Relaxed structures: CsSrInI6

In CsSrInI6, every In atom was replaced by Al, Sc or Tl. Each began in the structure of CsSrInI6, and the atoms and the lattice relaxed within its symmetry.

CsSrInI6 (P312), relaxed in rSCAN (GPAW):
{"group": "P312", "cell": {"a": 8.103, "c": 8.505}, "sites": [["Cs", "1a", 0, 0, 0], ["I", "6l", 0.3807, 0.0315, 0.7047], ["In", "1f", "2/3", "1/3", 0.5], ["Sr", "1d", "1/3", "2/3", 0.5]]}

CsSrAlI6 (P312), relaxed in PBEsol (our DFT code):
{"group": "P312", "cell": {"a": 7.858, "c": 8.244}, "sites": [["Al", "1f", "2/3", "1/3", 0.5], ["Cs", "1a", 0, 0, 0], ["I", "6l", 0.3865, 0.0456, 0.6978], ["Sr", "1d", "1/3", "2/3", 0.5]]}

CsSrAlI6 (P312), relaxed in rSCAN (GPAW):
{"group": "P312", "cell": {"a": 7.968, "c": 8.43}, "sites": [["Al", "1f", "2/3", "1/3", 0.5], ["Cs", "1a", 0, 0, 0], ["I", "6l", 0.3872, 0.0462, 0.6951], ["Sr", "1d", "1/3", "2/3", 0.5]]}

CsSrScI6 (P312), relaxed in PBEsol (our DFT code):
{"group": "P312", "cell": {"a": 7.927, "c": 8.324}, "sites": [["Cs", "1a", 0, 0, 0], ["I", "6l", 0.3821, 0.0343, 0.7049], ["Sc", "1f", "2/3", "1/3", 0.5], ["Sr", "1d", "1/3", "2/3", 0.5]]}

CsSrScI6 (P312), relaxed in rSCAN (GPAW):
{"group": "P312", "cell": {"a": 8.059, "c": 8.494}, "sites": [["Cs", "1a", 0, 0, 0], ["I", "6l", 0.3826, 0.0345, 0.7026], ["Sc", "1f", "2/3", "1/3", 0.5], ["Sr", "1d", "1/3", "2/3", 0.5]]}

CsSrTlI6 (P312), relaxed in PBEsol (our DFT code):
{"group": "P312", "cell": {"a": 8.075, "c": 8.257}, "sites": [["Cs", "1a", 0, 0, 0], ["I", "6l", 0.3822, 0.0231, 0.7165], ["Sr", "1d", "1/3", "2/3", 0.5], ["Tl", "1f", "2/3", "1/3", 0.5]]}

CsSrTlI6 (P312), relaxed in rSCAN (GPAW):
{"group": "P312", "cell": {"a": 8.167, "c": 8.549}, "sites": [["Cs", "1a", 0, 0, 0], ["I", "6l", 0.3785, 0.0243, 0.7094], ["Sr", "1d", "1/3", "2/3", 0.5], ["Tl", "1f", "2/3", "1/3", 0.5]]}

CsSrTlI6 (P312), held on the lattice of CsSrInI6, relaxed in r2SCAN (our DFT code):
{"group": "P312", "cell": {"a": 8.087, "c": 8.498}, "sites": [["Cs", "1a", 0, 0, 0], ["I", "6l", 0.3766, 0.0237, 0.7118], ["Sr", "1d", "1/3", "2/3", 0.5], ["Tl", "1f", "2/3", "1/3", 0.5]]}

CsSrTlI6 (P312), held on the lattice of CsSrInI6, relaxed in PBEsol (our DFT code):
{"group": "P312", "cell": {"a": 7.992, "c": 8.327}, "sites": [["Cs", "1a", 0, 0, 0], ["I", "6l", 0.3785, 0.0228, 0.7152], ["Sr", "1d", "1/3", "2/3", 0.5], ["Tl", "1f", "2/3", "1/3", 0.5]]}

CsSrTlI6 (P312), held on the lattice of CsSrInI6, relaxed in rSCAN (GPAW):
{"group": "P312", "cell": {"a": 8.098, "c": 8.524}, "sites": [["Cs", "1a", 0, 0, 0], ["I", "6l", 0.3766, 0.0239, 0.7107], ["Sr", "1d", "1/3", "2/3", 0.5], ["Tl", "1f", "2/3", "1/3", 0.5]]}
